Relaxed structures: Sr3MgO

In Sr3MgO, every Mg atom was replaced by Ca, Mn or Ni. Each began in the structure of Sr3MgO, and the atoms and the lattice relaxed within its symmetry.

Sr3MgO (Pm-3m), relaxed in LDA+U (GPAW):
{"group": "Pm-3m", "cell": {"a": 5.168}, "sites": [["Mg", "1a", 0, 0, 0], ["O", "1b", 0.5, 0.5, 0.5], ["Sr", "3c", 0, 0.5, 0.5]]}

Sr3MgO (Pm-3m), relaxed in vdW-DF2 (VASP):
{"group": "Pm-3m", "cell": {"a": 5.362}, "sites": [["Mg", "1a", 0, 0, 0], ["O", "1b", 0.5, 0.5, 0.5], ["Sr", "3c", 0, 0.5, 0.5]]}

Sr3MgO (Pm-3m), relaxed in r2SCAN+rVV10 (VASP):
{"group": "Pm-3m", "cell": {"a": 5.291}, "sites": [["Mg", "1a", 0, 0, 0], ["O", "1b", 0.5, 0.5, 0.5], ["Sr", "3c", 0, 0.5, 0.5]]}

Sr3CaO (Pm-3m), unstable to distortion according to a learned potential, relaxed in PBEsol (VASP):
{"group": "Pm-3m", "cell": {"a": 5.44}, "sites": [["Ca", "1a", 0, 0, 0], ["O", "1b", 0.5, 0.5, 0.5], ["Sr", "3c", 0, 0.5, 0.5]]}

Sr3CaO (Pm-3m), unstable to distortion according to a learned potential, relaxed in vdW-DF2 (VASP):
{"group": "Pm-3m", "cell": {"a": 5.547}, "sites": [["Ca", "1a", 0, 0, 0], ["O", "1b", 0.5, 0.5, 0.5], ["Sr", "3c", 0, 0.5, 0.5]]}

Sr3CaO (Pm-3m), unstable to distortion according to a learned potential, relaxed in r2SCAN+rVV10 (VASP):
{"group": "Pm-3m", "cell": {"a": 5.501}, "sites": [["Ca", "1a", 0, 0, 0], ["O", "1b", 0.5, 0.5, 0.5], ["Sr", "3c", 0, 0.5, 0.5]]}

Sr3MnO (Pm-3m), spin-polarized, relaxed in PBEsol (VASP):
{"group": "Pm-3m", "cell": {"a": 5.14}, "sites": [["Mn", "1a", 0, 0, 0], ["O", "1b", 0.5, 0.5, 0.5], ["Sr", "3c", 0, 0.5, 0.5]]}

Sr3MnO (Pm-3m), spin-polarized, relaxed in vdW-DF2 (VASP):
{"group": "Pm-3m", "cell": {"a": 5.276}, "sites": [["Mn", "1a", 0, 0, 0], ["O", "1b", 0.5, 0.5, 0.5], ["Sr", "3c", 0, 0.5, 0.5]]}

Sr3MnO (Pm-3m), spin-polarized, relaxed in r2SCAN+rVV10 (VASP):
{"group": "Pm-3m", "cell": {"a": 5.213}, "sites": [["Mn", "1a", 0, 0, 0], ["O", "1b", 0.5, 0.5, 0.5], ["Sr", "3c", 0, 0.5, 0.5]]}

Sr3NiO (Pm-3m), unstable to distortion according to a learned potential, relaxed in PBEsol (VASP):
{"group": "Pm-3m", "cell": {"a": 4.998}, "sites": [["Ni", "1a", 0, 0, 0], ["O", "1b", 0.5, 0.5, 0.5], ["Sr", "3c", 0, 0.5, 0.5]]}

Sr3NiO (Pm-3m), unstable to distortion according to a learned potential, relaxed in LDA+U (GPAW):
{"group": "Pm-3m", "cell": {"a": 4.929}, "sites": [["Ni", "1a", 0, 0, 0], ["O", "1b", 0.5, 0.5, 0.5], ["Sr", "3c", 0, 0.5, 0.5]]}

Sr3NiO (Pm-3m), unstable to distortion according to a learned potential, relaxed in vdW-DF2 (VASP):
{"group": "Pm-3m", "cell": {"a": 5.152}, "sites": [["Ni", "1a", 0, 0, 0], ["O", "1b", 0.5, 0.5, 0.5], ["Sr", "3c", 0, 0.5, 0.5]]}

Sr3NiO (Pm-3m), unstable to distortion according to a learned potential, relaxed in r2SCAN+rVV10 (VASP):
{"group": "Pm-3m", "cell": {"a": 5.03}, "sites": [["Ni", "1a", 0, 0, 0], ["O", "1b", 0.5, 0.5, 0.5], ["Sr", "3c", 0, 0.5, 0.5]]}
